Crystal record: SrPbBr4 (C2/m)

The starting structure is a calculated one from the Alexandria database (agm002201606).

Method
The geometry is from r2SCAN+D3(BJ) (our DFT code, 500 eV cutoff) under symmetry constraints. Single-point runs followed with the hybrid HSE06+D3(BJ) (our DFT code). Values from rVV10 (our DFT code) and the machine-learned potential SevenNet-0+D3(BJ) follow a separate relaxation.

Computing times, on virtual CPUs of a shared AMD EPYC server
Method | k-points | One run
r2SCAN+D3(BJ) (our DFT code) | 6×4×6 | 50 s on 1 CPU
r2SCAN+D3(BJ) (VASP) | 6×4×6 | not given
rVV10 (our DFT code) | 6×4×6 | 38 s on 1 CPU
r2SCAN+rVV10 (our DFT code) | 6×4×6 | 54 s on 1 CPU
TASK (VASP) | 6×4×6 | not given
HSE06+D3(BJ) (our DFT code) | 4×2×4 | 50 s on 1 CPU
HSE12s+SOC (our DFT code) | 4×2×4 | 3.3 min on 2 CPUs
SevenNet-0+D3(BJ) | n/a | under 1 s on 1 CPU
One run is the wall time to compute the 6-atom cell from scratch, at fixed geometry with those k-points, plus any analysis of its bands, orbitals and charges, which differs between methods. Semilocal runs correct the energies, forces and stresses of HSE06+D3(BJ) (our DFT code) and HSE12s+SOC (our DFT code) for a coarse k-mesh, and a single run's time leaves them out.

Spin-orbit coupling is left out of the properties listed below, though the crystal holds Pb. The formation energy's elemental references include the Br2 molecule. The HSE06+D3(BJ) k-mesh is coarse, which can put its gap about 0.05 eV off.

Structure
data_SrPbBr4
_symmetry_space_group_name_H-M 'C2/m'
_symmetry_Int_Tables_number 12
_cell_length_a 14.678
_cell_length_b 4.486
_cell_length_c 7.785
_cell_angle_alpha 90
_cell_angle_beta 121.95
_cell_angle_gamma 90
loop_
_atom_site_label
_atom_site_fract_x
_atom_site_fract_y
_atom_site_fract_z
Br1 0.1296 0 0.7957
Br2 0.6279 0 0.2956
Sr1 0 0 0
Pb1 0 0.5 0.5

Sr has 6 Br at 3.05 to 3.06 Å; Pb has 6 Br at 3.04 to 3.05 Å.

Stability
At 0 K, rVV10 finds no imaginary vibration at the zone centre.

Properties
Property | r2SCAN+D3(BJ) | HSE06+D3(BJ) | rVV10 | SevenNet-0+D3(BJ)
Band gap (eV) | 3.49 | 3.93 | 2.83 | n/a
Formation energy (eV/atom) | −1.903 | n/a | −1.788 | −1.763
Volume per atom (Å³) | 36.25 | n/a | 35.89 | 35.79
Bulk modulus (GPa) | n/a | n/a | 18 | 15
Harmonic-mean electron mass (m_e) | 0.606 | 0.581 | n/a | n/a
Harmonic-mean hole mass (m_e) | 1.11 | 1.05 | n/a | n/a

In r2SCAN+D3(BJ) the gap is indirect; the valence edge is mainly Br p; the conduction edge is mainly Pb p.